Relaxed structures: TaNBr

Hydrostatic pressure was applied to TaNBr. The atoms and the lattice relaxed at each pressure.

TaNBr (Cmmm), at 4 GPa, relaxed in PBE (VASP):
{"group": "Cmmm", "cell": {"a": 6.721, "b": 9.593, "c": 3.159}, "sites": [["Br", "4i", 0, 0.28, 0], ["N", "4h", 0.2007, 0, 0.5], ["Ta", "2a", 0, 0, 0], ["Ta", "2c", 0, 0.5, 0.5]]}

TaNBr (Cmmm), at 8 GPa, relaxed in PBE (VASP):
{"group": "Cmmm", "cell": {"a": 6.682, "b": 9.471, "c": 3.138}, "sites": [["Br", "4i", 0, 0.2791, 0], ["N", "4h", 0.2009, 0, 0.5], ["Ta", "2a", 0, 0, 0], ["Ta", "2c", 0, 0.5, 0.5]]}

TaNBr (Cmmm), at 16 GPa, relaxed in PBE (VASP):
{"group": "Cmmm", "cell": {"a": 6.613, "b": 9.277, "c": 3.101}, "sites": [["Br", "4i", 0, 0.278, 0], ["N", "4h", 0.2011, 0, 0.5], ["Ta", "2a", 0, 0, 0], ["Ta", "2c", 0, 0.5, 0.5]]}
